Computed properties of ScIn2N3 (Imm2)

The starting structure is that of InN (F-43m), with 1/3 of the In replaced by Sc in one ordered arrangement.

Method
Structure relaxed by r2SCAN in the program VASP. Also run on that structure: the hybrid HSE06 (VASP).

Computing times, on virtual CPUs of a shared Intel Xeon server
Method | k-points | One run
r2SCAN (VASP) | 8×8×8 | not given
rSCAN (GPAW) | 8×8×8 | 7.3 min on 8 CPUs
TASK (VASP) | 8×8×8 | not given
SCAN0 (VASP) | 4×4×4 | not given
HSE06 (VASP) | 4×4×4 | not given
One run is the wall time to compute the 6-atom cell from scratch, at fixed geometry with those k-points, plus any analysis of its bands, orbitals and charges, which differs between methods.

A mobility here is the drift mobility that phonons alone allow, with no impurities, defects or alloy disorder; a Hall mobility can be 0.6 to 2 times that. It is from the Boltzmann equation at the r2SCAN geometry, with bands fitted to a separate HSE06 run and spin–orbit coupling added. The phonons and couplings are PBEsol's, as the program for them takes no meta-GGA. The phonons are adjusted to match the speeds of sound and zone-centre vibrations of r2SCAN (VASP), and PBEsol's permittivity is lowered by a rule tuned to measured ones. In tests with r2SCAN the mobility was 0.7 to 1.2 times the highest measured one for the purest crystals (Si, Ge, GaAs and InP). Across 33 crystals this ratio was typically 1.3, as it was with PBEsol, and between 0.8 and 5 in four cases out of five. A change of under about 10% can be numerical.

Structure
The crystal is orthorhombic (Imm2). Its primitive cell in extended XYZ format, in Å:
6
Lattice="-3.5204 0 0 0 0 -4.9457 1.7602 -5.261 -2.4729" pbc="T T T"
N -1.76 -3.549 -3.679
N -1.76 0 -3.774
N 0 -1.712 -1.206
Sc 0 0 -4.935
In 0 -3.518 -4.949
In -1.76 -1.743 -2.476

Properties
Method | Band gap (eV) | Formation energy (eV/atom) | Volume per atom (Å³) | Electron mobility at 300 K (mean over directions), in cm²/(V s)
r2SCAN | 1.43 | −0.697 | 15.27 | 661
HSE06 | 2.09 | n/a | n/a | n/a

In r2SCAN the gap is indirect; the valence edge is mainly N p; the conduction edge is mainly N s, In s and N p. SCAN0 typically makes a semiconductor's gap 0.7 eV too wide. The hybrid SCAN0 in the program VASP disagrees on the band gap, giving 2.95 eV.

Stability
At 0 K, r2SCAN finds no imaginary vibration at the zone centre.